Crystal record: AuGaSTe (Fmmm)

This crystal was modelled from InGaSTe (Fmmm; itself made from InTe by substitution) by replacing In by Au.

r2SCAN: meta-GGA DFT (VASP), gave the structure
PBEsol: plane-wave DFT (GPAW), relaxed for itself

Computing times, on virtual CPUs of a shared Intel Xeon server
Method | k-points | One run
r2SCAN (VASP) | 7×7×7 | not given
PBEsol (GPAW) | 7×7×7 | 2.6 min on 4 CPUs
One run is the wall time to compute the 8-atom cell from scratch, at fixed geometry with those k-points, plus any analysis of its bands, orbitals and charges, which differs between methods.

The cell's proportions changed by 34% as it relaxed. A machine-learned potential finds that this structure, once disturbed, distorts and gains at least 295 meV per atom. The formation energy's elemental references include the S8 molecule. The density of states is a broadened average over interpolated bands, and can be 20% or more from the value at the Fermi level itself.

Formation energy (eV/atom): r2SCAN gives 0.149, PBEsol gives 0.065
Volume per atom (Å³): r2SCAN gives 22.58, PBEsol gives 21.26
Density of states at E_F (states/eV per atom): r2SCAN gives 0.57, PBEsol gives 0.60

It has no band gap in r2SCAN. The machine-learned potential SevenNet-0 has no result, as it relaxes the crystal to another structure.

In r2SCAN it is unstable against its elements.

Orthorhombic, Fmmm (No. 69), with a = 7.002 Å, b = 8.761 Å, c = 11.779 Å
S 8i (0, 0, 0.1981)
Ga 8f (1/4, 1/4, 1/4)
Au 8g (0.192, 0, 0)
Te 8h (0, 0.314, 0)